Relaxed structures: YS

In YS, a fraction x of the S atoms was replaced by P. Every composition used one cell of 8 atoms with 4 of these sites, and the atoms and the lattice relaxed.

Y2PS (P4/mmm), relaxed in PBE (VASP):
{"group": "P4/mmm", "cell": {"a": 3.961, "c": 5.589}, "sites": [["P", "1a", 0, 0, 0], ["S", "1d", 0.5, 0.5, 0.5], ["Y", "1b", 0, 0, 0.5], ["Y", "1c", 0.5, 0.5, 0]]}
